Relaxed structures: SrCu2In5

Films of SrCu2In5 with (001) faces were cut to different thicknesses. Each has the bulk's composition, and bare surfaces. Indices refer to the conventional cell of the ordered crystal (C2/m). The in-plane lattice was held at the bulk's, and all atoms relaxed.

SrCu2In5 (C2/m), relaxed in r2SCAN (our DFT code):
{"group": "C2/m", "cell": {"a": 11.575, "b": 7.798, "c": 4.391, "beta": 112.11}, "sites": [["Cu", "4i", 0.2438, 0.5, 0.2434], ["In", "2b", 0, 0.5, 0], ["In", "8j", 0.1536, 0.3046, 0.6537], ["Sr", "2a", 0, 0, 0]]}

SrCu2In5 (C2/m), relaxed in LDA (SIESTA):
{"group": "C2/m", "cell": {"a": 11.299, "b": 7.716, "c": 4.295, "beta": 112.09}, "sites": [["Cu", "4i", 0.2482, 0.5, 0.2479], ["In", "2b", 0, 0.5, 0], ["In", "8j", 0.152, 0.3042, 0.6523], ["Sr", "2a", 0, 0, 0]]}

The (001) surface of SrCu2In5 (C2/m), 4.0 Å film, relaxed in r2SCAN (our DFT code):
8
Lattice="6.9777 -0.0213 0 -2.6013 6.4747 0 0 0 15.7926" pbc="T T F"
In 0.864 2.334 6.544
In 2.528 4.787 6.544
Cu 5.831 0.756 7.016
In 3.553 2.301 7.896
Sr -1.236 5.549 7.896
Cu 1.276 3.846 8.777
In -0.735 2.289 9.249
In 1.978 6.289 9.249

The (001) surface of SrCu2In5 (C2/m), 4.0 Å film, relaxed in PBEsol (our DFT code):
8
Lattice="6.9203 0.0002 0 -2.56 6.4293 0 0 0 15.7926" pbc="T T F"
In 0.851 2.322 6.534
In 2.518 4.78 6.534
Cu 5.769 0.781 7.035
In 3.531 2.299 7.896
Sr -1.209 5.513 7.896
Cu 1.293 3.816 8.757
In -0.709 2.275 9.258
In 1.984 6.246 9.258

The (001) surface of SrCu2In5 (C2/m), 4.0 Å film, relaxed in LDA (SIESTA):
8
Lattice="6.8409 0.0226 0 -2.5099 6.3639 0 0 0 15.7926" pbc="T T F"
In 0.852 2.305 6.535
In 2.505 4.742 6.535
Cu 5.705 0.793 7.008
In 3.498 2.29 7.896
Sr -1.177 5.46 7.896
Cu 1.291 3.786 8.785
In -0.697 2.251 9.257
In 1.982 6.201 9.257

The (001) surface of SrCu2In5 (C2/m), 8.1 Å film, relaxed in r2SCAN (our DFT code):
16
Lattice="6.9777 -0.0213 0 -2.6013 6.4747 0 0 0 19.8201" pbc="T T F"
In 0.602 2.537 6.543
In 2.243 4.955 6.543
Cu 5.686 0.854 7.188
In 3.538 2.311 7.54
Sr -1.226 5.542 7.781
Cu 1.595 3.629 9.074
In -0.685 2.334 9.394
In 1.955 6.226 9.394
In 2.179 1.364 10.426
In 3.915 3.925 10.426
Cu 6.877 0.047 10.746
Sr 0.119 4.63 12.04
In 4.933 1.365 12.28
Cu 2.785 2.822 12.633
In 0.892 1.161 13.277
In 3.628 5.196 13.277

The (001) surface of SrCu2In5 (C2/m), 8.1 Å film, relaxed in PBEsol (our DFT code):
16
Lattice="6.9203 0.0002 0 -2.56 6.4293 0 0 0 19.8201" pbc="T T F"
In 0.584 2.535 6.561
In 2.221 4.949 6.561
Cu 5.658 0.856 7.215
In 3.518 2.307 7.528
Sr -1.21 5.514 7.829
Cu 1.584 3.619 9.067
In -0.675 2.317 9.408
In 1.958 6.199 9.408
In 2.168 1.363 10.412
In 3.896 3.911 10.412
Cu 6.829 0.062 10.753
Sr 0.143 4.596 11.991
In 4.895 1.374 12.293
Cu 2.755 2.825 12.606
In 0.909 1.146 13.259
In 3.632 5.161 13.259

The (001) surface of SrCu2In5 (C2/m), 8.1 Å film, relaxed in LDA (SIESTA):
16
Lattice="6.8409 0.0226 0 -2.5099 6.3639 0 0 0 19.8201" pbc="T T F"
In 0.61 2.5 6.594
In 2.234 4.895 6.594
Cu 5.629 0.845 7.261
In 3.488 2.296 7.556
Sr -1.148 5.44 7.851
Cu 1.557 3.606 9.11
In -0.666 2.308 9.422
In 1.94 6.151 9.422
In 2.154 1.345 10.398
In 3.878 3.888 10.398
Cu 6.772 0.07 10.71
Sr 0.126 4.576 11.969
In 4.84 1.379 12.264
Cu 2.7 2.831 12.56
In 0.878 1.153 13.226
In 3.585 5.144 13.226

The (001) surface of SrCu2In5 (C2/m), 12.1 Å film, relaxed in r2SCAN (our DFT code):
24
Lattice="6.9777 -0.0213 0 -2.6013 6.4747 0 0 0 23.8476" pbc="T T F"
In 0.583 2.55 6.417
In 2.223 4.968 6.417
Cu 5.651 0.878 7.059
In 3.516 2.326 7.529
Sr -1.316 5.603 7.861
Cu 1.582 3.638 8.976
In -0.672 2.328 9.269
In 1.965 6.216 9.269
In 2.126 1.441 10.482
In 3.824 3.945 10.482
Cu 6.902 0.03 10.921
In 4.918 1.375 11.924
Sr 0.129 4.623 11.924
Cu 2.935 2.72 12.927
In 0.733 1.331 13.365
In 3.411 5.28 13.365
In 3.531 0.444 14.578
In 5.27 3.009 14.578
Cu -1.324 5.609 14.871
Sr 1.574 3.643 15.987
In 6.321 0.424 16.319
Cu 4.185 1.872 16.789
In 2.276 0.222 17.431
In 5.012 4.257 17.431

The (001) surface of SrCu2In5 (C2/m), 12.1 Å film, relaxed in PBEsol (our DFT code):
24
Lattice="6.9203 0.0002 0 -2.56 6.4293 0 0 0 23.8476" pbc="T T F"
In 0.563 2.55 6.46
In 2.2 4.963 6.46
Cu 5.615 0.886 7.106
In 3.489 2.327 7.555
Sr -1.299 5.574 7.927
Cu 1.568 3.63 8.998
In -0.665 2.317 9.302
In 1.961 6.19 9.302
In 2.113 1.439 10.493
In 3.805 3.934 10.493
Cu 6.861 0.041 10.932
In 4.882 1.382 11.924
Sr 0.142 4.597 11.924
Cu 2.904 2.724 12.915
In 0.731 1.325 13.355
In 3.399 5.26 13.355
In 3.509 0.447 14.545
In 5.243 3.004 14.545
Cu -1.284 5.564 14.849
Sr 1.583 3.619 15.92
In 6.275 0.438 16.293
Cu 4.15 1.879 16.742
In 2.281 0.215 17.388
In 5.004 4.231 17.388

The (001) surface of SrCu2In5 (C2/m), 12.1 Å film, relaxed in LDA (SIESTA):
24
Lattice="6.8409 0.0226 0 -2.5099 6.3639 0 0 0 23.8476" pbc="T T F"
In 0.586 2.516 6.514
In 2.21 4.912 6.514
Cu 5.581 0.877 7.165
In 3.457 2.317 7.594
Sr -1.243 5.505 7.98
Cu 1.543 3.615 9.049
In -0.661 2.306 9.338
In 1.944 6.147 9.338
In 2.101 1.423 10.503
In 3.786 3.908 10.503
Cu 6.805 0.047 10.94
In 4.831 1.386 11.924
Sr 0.155 4.556 11.924
Cu 2.856 2.725 12.908
In 0.72 1.326 13.344
In 3.366 5.227 13.344
In 3.481 0.443 14.509
In 5.207 2.989 14.509
Cu -1.233 5.498 14.798
Sr 1.553 3.608 15.867
In 6.204 0.454 16.253
Cu 4.08 1.895 16.683
In 2.235 0.233 17.334
In 4.941 4.224 17.334
